Relaxed structures: Cs2O6IBr

Biaxial strain was applied to Cs2O6IBr in the (001) plane. Positive strain is tensile. Indices refer to the conventional cell of the ordered crystal (Cm). The atoms and the rest of the lattice relaxed, so that the only stress is the imposed one.

Cs2O6IBr (Cm), relaxed in revPBE+D3(BJ) (SIESTA):
{"group": "Cm", "cell": {"a": 6.67, "b": 6.522, "c": 9.431, "beta": 91.9}, "sites": [["Br", "2a", 0.4689, 0, 0.2675], ["Cs", "2a", 0.0012, 0, 0.4948], ["Cs", "2a", 0.0038, 0, 0.0044], ["I", "2a", 0.4839, 0, 0.7575], ["O", "2a", 0.0247, 0.5, 0.4471], ["O", "2a", 0.0301, 0.5, 0.9551], ["O", "4b", 0.3062, 0.2244, 0.7321], ["O", "4b", 0.3166, 0.2084, 0.2402]]}

Cs2O6IBr (Cm), -1% biaxial strain in the (001) plane, relaxed in PBEsol (VASP):
{"group": "Cm", "cell": {"a": 6.477, "b": 6.391, "c": 9.374, "beta": 91.01}, "sites": [["Br", "2a", 0.4722, 0, 0.267], ["Cs", "2a", 0.0024, 0, 0.4962], ["Cs", "2a", 0.0063, 0, 0.0025], ["I", "2a", 0.4869, 0, 0.7566], ["O", "2a", 0.0204, 0.5, 0.4449], ["O", "2a", 0.024, 0.5, 0.9494], ["O", "4b", 0.3058, 0.219, 0.7359], ["O", "4b", 0.3173, 0.2076, 0.2413]]}

Cs2O6IBr (Cm), -1% biaxial strain in the (001) plane, relaxed in revPBE+D3(BJ) (SIESTA):
{"group": "Cm", "cell": {"a": 6.606, "b": 6.455, "c": 9.526, "beta": 91.84}, "sites": [["Br", "2a", 0.47, 0, 0.2683], ["Cs", "2a", 0.0023, 0, 0.4953], ["Cs", "2a", 0.0051, 0, 0.0051], ["I", "2a", 0.485, 0, 0.7578], ["O", "2a", 0.0228, 0.5, 0.4465], ["O", "2a", 0.0285, 0.5, 0.9537], ["O", "4b", 0.3055, 0.2266, 0.7319], ["O", "4b", 0.3166, 0.2104, 0.2402]]}

Cs2O6IBr (Cm), -2% biaxial strain in the (001) plane, relaxed in PBEsol (VASP):
{"group": "Cm", "cell": {"a": 6.411, "b": 6.327, "c": 9.476, "beta": 90.92}, "sites": [["Br", "2a", 0.4734, 0, 0.2678], ["Cs", "2a", 0.0032, 0, 0.4968], ["Cs", "2a", 0.0075, 0, 0.0032], ["I", "2a", 0.488, 0, 0.7569], ["O", "2a", 0.0188, 0.5, 0.444], ["O", "2a", 0.0231, 0.5, 0.9477], ["O", "4b", 0.3047, 0.221, 0.736], ["O", "4b", 0.3173, 0.2096, 0.2413]]}

Cs2O6IBr (Cm), -2% biaxial strain in the (001) plane, relaxed in revPBE+D3(BJ) (SIESTA):
{"group": "Cm", "cell": {"a": 6.539, "b": 6.39, "c": 9.631, "beta": 91.77}, "sites": [["Br", "2a", 0.4717, 0, 0.2691], ["Cs", "2a", 0.0035, 0, 0.496], ["Cs", "2a", 0.0068, 0, 0.0059], ["I", "2a", 0.4858, 0, 0.7583], ["O", "2a", 0.021, 0.5, 0.4458], ["O", "2a", 0.0261, 0.5, 0.9524], ["O", "4b", 0.3043, 0.2288, 0.7317], ["O", "4b", 0.3174, 0.2125, 0.24]]}

Cs2O6IBr (Cm), -3% biaxial strain in the (001) plane, relaxed in PBEsol (VASP):
{"group": "Cm", "cell": {"a": 6.346, "b": 6.262, "c": 9.587, "beta": 90.83}, "sites": [["Br", "2a", 0.4748, 0, 0.2686], ["Cs", "2a", 0.0038, 0, 0.4974], ["Cs", "2a", 0.0087, 0, 0.0039], ["I", "2a", 0.4892, 0, 0.7571], ["O", "2a", 0.0174, 0.5, 0.4431], ["O", "2a", 0.0223, 0.5, 0.9458], ["O", "4b", 0.3034, 0.2231, 0.736], ["O", "4b", 0.3174, 0.2117, 0.2414]]}

Cs2O6IBr (Cm), -3% biaxial strain in the (001) plane, relaxed in revPBE+D3(BJ) (SIESTA):
{"group": "Cm", "cell": {"a": 6.473, "b": 6.325, "c": 9.747, "beta": 91.72}, "sites": [["Br", "2a", 0.473, 0, 0.2698], ["Cs", "2a", 0.0046, 0, 0.4969], ["Cs", "2a", 0.0084, 0, 0.0069], ["I", "2a", 0.4871, 0, 0.7589], ["O", "2a", 0.0189, 0.5, 0.4447], ["O", "2a", 0.0243, 0.5, 0.9509], ["O", "4b", 0.3034, 0.2309, 0.7316], ["O", "4b", 0.3175, 0.2146, 0.2398]]}

Cs2O6IBr (Cm), -3% biaxial strain in the (001) plane, other dimensions held, relaxed in PBEsol (VASP):
{"group": "Cm", "cell": {"a": 6.347, "b": 6.262, "c": 9.281, "beta": 91.1}, "sites": [["Br", "2a", 0.474, 0, 0.266], ["Cs", "2a", 0.0047, 0, 0.4954], ["Cs", "2a", 0.0088, 0, 0.0022], ["I", "2a", 0.4891, 0, 0.7568], ["O", "2a", 0.021, 0.5, 0.446], ["O", "2a", 0.0245, 0.5, 0.9516], ["O", "4b", 0.3025, 0.2228, 0.7364], ["O", "4b", 0.3155, 0.2115, 0.2402]]}

Cs2O6IBr (Cm), -3% biaxial strain in the (001) plane, other dimensions held, relaxed in revPBE+D3(BJ) (SIESTA):
{"group": "Cm", "cell": {"a": 6.473, "b": 6.325, "c": 9.432, "beta": 91.91}, "sites": [["Br", "2a", 0.472, 0, 0.2676], ["Cs", "2a", 0.0054, 0, 0.4945], ["Cs", "2a", 0.0089, 0, 0.0037], ["I", "2a", 0.4868, 0, 0.7582], ["O", "2a", 0.023, 0.5, 0.448], ["O", "2a", 0.0277, 0.5, 0.9561], ["O", "4b", 0.3018, 0.2304, 0.7323], ["O", "4b", 0.3154, 0.2143, 0.2391]]}
